Relaxed structures: Mn4AlC2As

In Mn4AlC2As, one C atom in 8 was replaced by N or Si. All runs used one cell of 32 atoms, in which the atoms and the lattice relaxed.

N substituting for C in Mn4AlC2As (P-6m2), 1 in 8, spin-polarized, relaxed in PBEsol:
{"group": "P3m1", "cell": {"a": 5.806, "c": 11.724}, "sites": [["Al", "1c", "2/3", "1/3", 0.0001], ["Al", "3d", 0.1665, 0.3331, 0.9996], ["As", "1b", "1/3", "2/3", 0.4995], ["As", "3d", 0.3333, 0.1667, 0.5004], ["C", "1a", 0, 0, 0.7445], ["C", "3d", 0.0003, 0.5002, 0.2555], ["C", "3d", 0.5, 0, 0.7445], ["Mn", "1b", "1/3", "2/3", 0.1728], ["Mn", "1b", "1/3", "2/3", 0.8275], ["Mn", "1c", "2/3", "1/3", 0.3449], ["Mn", "1c", "2/3", "1/3", 0.6554], ["Mn", "3d", 0.1658, 0.3316, 0.3444], ["Mn", "3d", 0.1666, 0.3333, 0.6551], ["Mn", "3d", 0.3306, 0.1653, 0.1735], ["Mn", "3d", 0.3332, 0.1666, 0.8273], ["N", "1a", 0, 0, 0.2546]]}

Si substituting for C in Mn4AlC2As (P-6m2), 1 in 8, spin-polarized, relaxed in PBEsol:
{"group": "P3m1", "cell": {"a": 5.999, "c": 11.398}, "sites": [["Al", "1c", "2/3", "1/3", 0.9902], ["Al", "3d", 0.1649, 0.3298, 0.0066], ["As", "1b", "1/3", "2/3", 0.4986], ["As", "3d", 0.3294, 0.1647, 0.5017], ["C", "1a", 0, 0, 0.7436], ["C", "3d", 0.0001, 0.5001, 0.7463], ["C", "3d", 0.0035, 0.5018, 0.2635], ["Mn", "1b", "1/3", "2/3", 0.1787], ["Mn", "1b", "1/3", "2/3", 0.8281], ["Mn", "1c", "2/3", "1/3", 0.3559], ["Mn", "1c", "2/3", "1/3", 0.6569], ["Mn", "3d", 0.1661, 0.3323, 0.3472], ["Mn", "3d", 0.1678, 0.3355, 0.6557], ["Mn", "3d", 0.3307, 0.1653, 0.8247], ["Mn", "3d", 0.4037, 0.2019, 0.1715], ["Si", "1a", 0, 0, 0.1963]]}
